Crystal record: HfSbCl (P3m1)

HfSbCl was built from HfAsCl (P3m1; itself made from SnSe2 by substitution) by replacing As by Sb.

How was it computed?
VASP relaxed the cell in PBE+D3(BJ), with PBE PAW potentials (Cl, Sb, Hf_pv), a 450 eV cutoff, Gaussian smearing of 0.1 eV. A copy was also relaxed with r2SCAN+rVV10 (VASP).

Computing times, on virtual CPUs of a shared server
Method | k-points | One run
PBE+D3(BJ) (VASP) | 12×12×7 | 44 s on 1 CPU
r2SCAN+rVV10 (VASP) | 12×12×7 | 5.7 min on 1 CPU
HSE06 (VASP) | 7×7×4 | 4.4 min on 6 CPUs
One run is the wall time to compute the 3-atom cell from scratch, at fixed geometry with those k-points, plus any analysis of its bands, orbitals and charges, which differs between methods.

The cell's proportions changed by 42% as it relaxed. The density of states is a broadened average over interpolated bands, and can be 20% or more from the value at the Fermi level itself. The Fermi velocity is from interpolated bands, which at times puts it 10 to 20% too low.

What does the calculation predict?
Property | PBE+D3(BJ) | r2SCAN+rVV10
Formation energy (eV/atom) | −0.882 | −0.957
Volume per atom (Å³) | 23.12 | 23.81
Bulk modulus (GPa) | 42 | n/a
Density of states at E_F (states/eV per atom) | 0.55 | 0.53
Shear modulus (GPa) | 14 | n/a
Mean Fermi velocity (10⁵ m/s) | 4.2 | 4.2

It has no band gap in PBE+D3(BJ), and the states at the Fermi level are mainly Hf d and Sb p.

What is known of its stability?
At 0 K, local-orbital rev-vdW-DF2 in the program CP2K finds no imaginary vibration at the zone centre.

Where are the atoms?
The crystal is trigonal (P3m1). Its primitive cell in extended XYZ format, in Å:
3
Lattice="3.256 0 0 -1.628 2.8198 0 0 0 7.5541" pbc="T T T"
Cl 0 0 5.58
Sb 1.628 0.94 2.181
Hf 0 1.88 7.347